Relaxed structures: TaRuCoAl

In TaRuCoAl, every Ta atom was replaced by Ti, Nb, Mo or W. Each began in the structure of TaRuCoAl, and the atoms and the lattice relaxed within its symmetry.

TaRuCoAl (Pmmm), spin-polarized, relaxed in LDA (our DFT code):
{"group": "Pmmm", "cell": {"a": 3.051, "b": 4.141, "c": 4.209}, "sites": [["Al", "1g", 0, 0.5, 0.5], ["Co", "1f", 0.5, 0.5, 0], ["Ru", "1d", 0.5, 0, 0.5], ["Ta", "1a", 0, 0, 0]]}

TaRuCoAl (Pmmm), spin-polarized, relaxed in HSE06 (our DFT code):
{"group": "Pmmm", "cell": {"a": 3.061, "b": 4.273, "c": 4.298}, "sites": [["Al", "1g", 0, 0.5, 0.5], ["Co", "1d", 0.5, 0, 0.5], ["Ru", "1f", 0.5, 0.5, 0], ["Ta", "1a", 0, 0, 0]]}

TaRuCoAl (Pmmm), spin-polarized, relaxed in HSEsol (our DFT code):
{"group": "Pmmm", "cell": {"a": 3.041, "b": 4.235, "c": 4.259}, "sites": [["Al", "1g", 0, 0.5, 0.5], ["Co", "1d", 0.5, 0, 0.5], ["Ru", "1f", 0.5, 0.5, 0], ["Ta", "1a", 0, 0, 0]]}

TiRuCoAl (Pmmm), relaxed in LDA (our DFT code):
{"group": "Pmmm", "cell": {"a": 3.008, "b": 4.07, "c": 4.078}, "sites": [["Al", "1g", 0, 0.5, 0.5], ["Co", "1d", 0.5, 0, 0.5], ["Ru", "1f", 0.5, 0.5, 0], ["Ti", "1a", 0, 0, 0]]}

TiRuCoAl (Pmmm), relaxed in r2SCAN (our DFT code):
{"group": "Pmmm", "cell": {"a": 3.033, "b": 4.136, "c": 4.138}, "sites": [["Al", "1g", 0, 0.5, 0.5], ["Co", "1f", 0.5, 0.5, 0], ["Ru", "1d", 0.5, 0, 0.5], ["Ti", "1a", 0, 0, 0]]}

TiRuCoAl (Pmmm), relaxed in HSE06 (our DFT code):
{"group": "Pmmm", "cell": {"a": 3.011, "b": 4.128, "c": 4.135}, "sites": [["Al", "1g", 0, 0.5, 0.5], ["Co", "1f", 0.5, 0.5, 0], ["Ru", "1d", 0.5, 0, 0.5], ["Ti", "1a", 0, 0, 0]]}

TiRuCoAl (Pmmm), relaxed in HSEsol (our DFT code):
{"group": "Pmmm", "cell": {"a": 2.991, "b": 4.098, "c": 4.102}, "sites": [["Al", "1g", 0, 0.5, 0.5], ["Co", "1f", 0.5, 0.5, 0], ["Ru", "1d", 0.5, 0, 0.5], ["Ti", "1a", 0, 0, 0]]}

NbRuCoAl (Pmmm), spin-polarized, relaxed in LDA (our DFT code):
{"group": "Pmmm", "cell": {"a": 3.051, "b": 4.161, "c": 4.194}, "sites": [["Al", "1g", 0, 0.5, 0.5], ["Co", "1f", 0.5, 0.5, 0], ["Nb", "1a", 0, 0, 0], ["Ru", "1d", 0.5, 0, 0.5]]}

NbRuCoAl (Pmmm), spin-polarized, relaxed in r2SCAN (our DFT code):
{"group": "Pmmm", "cell": {"a": 3.069, "b": 4.263, "c": 4.28}, "sites": [["Al", "1g", 0, 0.5, 0.5], ["Co", "1d", 0.5, 0, 0.5], ["Nb", "1a", 0, 0, 0], ["Ru", "1f", 0.5, 0.5, 0]]}

NbRuCoAl (Pmmm), spin-polarized, relaxed in HSE06 (our DFT code):
{"group": "Pmmm", "cell": {"a": 3.072, "b": 4.252, "c": 4.309}, "sites": [["Al", "1g", 0, 0.5, 0.5], ["Co", "1d", 0.5, 0, 0.5], ["Nb", "1a", 0, 0, 0], ["Ru", "1f", 0.5, 0.5, 0]]}

NbRuCoAl (Pmmm), spin-polarized, relaxed in HSEsol (our DFT code):
{"group": "Pmmm", "cell": {"a": 3.052, "b": 4.216, "c": 4.271}, "sites": [["Al", "1g", 0, 0.5, 0.5], ["Co", "1d", 0.5, 0, 0.5], ["Nb", "1a", 0, 0, 0], ["Ru", "1f", 0.5, 0.5, 0]]}

MoRuCoAl (Pmmm), spin-polarized, relaxed in LDA (our DFT code):
{"group": "Pmmm", "cell": {"a": 2.944, "b": 4.18, "c": 4.205}, "sites": [["Al", "1g", 0, 0.5, 0.5], ["Co", "1f", 0.5, 0.5, 0], ["Mo", "1a", 0, 0, 0], ["Ru", "1d", 0.5, 0, 0.5]]}

MoRuCoAl (Pmmm), spin-polarized, relaxed in r2SCAN (our DFT code):
{"group": "Pmmm", "cell": {"a": 3.002, "b": 4.234, "c": 4.257}, "sites": [["Al", "1g", 0, 0.5, 0.5], ["Co", "1f", 0.5, 0.5, 0], ["Mo", "1a", 0, 0, 0], ["Ru", "1d", 0.5, 0, 0.5]]}

MoRuCoAl (Pmmm), spin-polarized, relaxed in HSE06 (our DFT code):
{"group": "Pmmm", "cell": {"a": 2.993, "b": 4.254, "c": 4.256}, "sites": [["Al", "1g", 0, 0.5, 0.5], ["Co", "1d", 0.5, 0, 0.5], ["Mo", "1a", 0, 0, 0], ["Ru", "1f", 0.5, 0.5, 0]]}

MoRuCoAl (Pmmm), spin-polarized, relaxed in HSEsol (our DFT code):
{"group": "Pmmm", "cell": {"a": 2.973, "b": 4.218, "c": 4.221}, "sites": [["Al", "1g", 0, 0.5, 0.5], ["Co", "1d", 0.5, 0, 0.5], ["Mo", "1a", 0, 0, 0], ["Ru", "1f", 0.5, 0.5, 0]]}

WRuCoAl (Pmmm), spin-polarized, relaxed in LDA (our DFT code):
{"group": "Pmmm", "cell": {"a": 2.927, "b": 4.193, "c": 4.246}, "sites": [["Al", "1g", 0, 0.5, 0.5], ["Co", "1f", 0.5, 0.5, 0], ["Ru", "1d", 0.5, 0, 0.5], ["W", "1a", 0, 0, 0]]}

WRuCoAl (Pmmm), spin-polarized, relaxed in r2SCAN (our DFT code):
{"group": "Pmmm", "cell": {"a": 2.983, "b": 4.247, "c": 4.287}, "sites": [["Al", "1g", 0, 0.5, 0.5], ["Co", "1f", 0.5, 0.5, 0], ["Ru", "1d", 0.5, 0, 0.5], ["W", "1a", 0, 0, 0]]}

WRuCoAl (Pmmm), spin-polarized, relaxed in HSE06 (our DFT code):
{"group": "Pmmm", "cell": {"a": 2.983, "b": 4.271, "c": 4.271}, "sites": [["Al", "1g", 0, 0.5, 0.5], ["Co", "1f", 0.5, 0.5, 0], ["Ru", "1d", 0.5, 0, 0.5], ["W", "1a", 0, 0, 0]]}

WRuCoAl (Pmmm), spin-polarized, relaxed in HSEsol (our DFT code):
{"group": "Pmmm", "cell": {"a": 2.963, "b": 4.237, "c": 4.243}, "sites": [["Al", "1g", 0, 0.5, 0.5], ["Co", "1f", 0.5, 0.5, 0], ["Ru", "1d", 0.5, 0, 0.5], ["W", "1a", 0, 0, 0]]}

MoRuCoAl (Pmmm), held on the lattice of TaRuCoAl, spin-polarized, relaxed in PBEsol (VASP):
{"group": "Pmmm", "cell": {"a": 3.063, "b": 4.194, "c": 4.249}, "sites": [["Al", "1g", 0, 0.5, 0.5], ["Co", "1f", 0.5, 0.5, 0], ["Mo", "1a", 0, 0, 0], ["Ru", "1d", 0.5, 0, 0.5]]}

MoRuCoAl (Pmmm), held on the lattice of TaRuCoAl, spin-polarized, relaxed in LDA (our DFT code):
{"group": "Pmmm", "cell": {"a": 3.052, "b": 4.141, "c": 4.209}, "sites": [["Al", "1g", 0, 0.5, 0.5], ["Co", "1f", 0.5, 0.5, 0], ["Mo", "1a", 0, 0, 0], ["Ru", "1d", 0.5, 0, 0.5]]}

MoRuCoAl (Pmmm), held on the lattice of TaRuCoAl, spin-polarized, relaxed in r2SCAN (our DFT code):
{"group": "Pmmm", "cell": {"a": 3.056, "b": 4.266, "c": 4.276}, "sites": [["Al", "1g", 0, 0.5, 0.5], ["Co", "1f", 0.5, 0.5, 0], ["Mo", "1a", 0, 0, 0], ["Ru", "1d", 0.5, 0, 0.5]]}

MoRuCoAl (Pmmm), held on the lattice of TaRuCoAl, spin-polarized, relaxed in HSE06 (our DFT code):
{"group": "Pmmm", "cell": {"a": 3.061, "b": 4.273, "c": 4.298}, "sites": [["Al", "1g", 0, 0.5, 0.5], ["Co", "1d", 0.5, 0, 0.5], ["Mo", "1a", 0, 0, 0], ["Ru", "1f", 0.5, 0.5, 0]]}

MoRuCoAl (Pmmm), held on the lattice of TaRuCoAl, spin-polarized, relaxed in HSEsol (our DFT code):
{"group": "Pmmm", "cell": {"a": 3.04, "b": 4.236, "c": 4.258}, "sites": [["Al", "1g", 0, 0.5, 0.5], ["Co", "1d", 0.5, 0, 0.5], ["Mo", "1a", 0, 0, 0], ["Ru", "1f", 0.5, 0.5, 0]]}
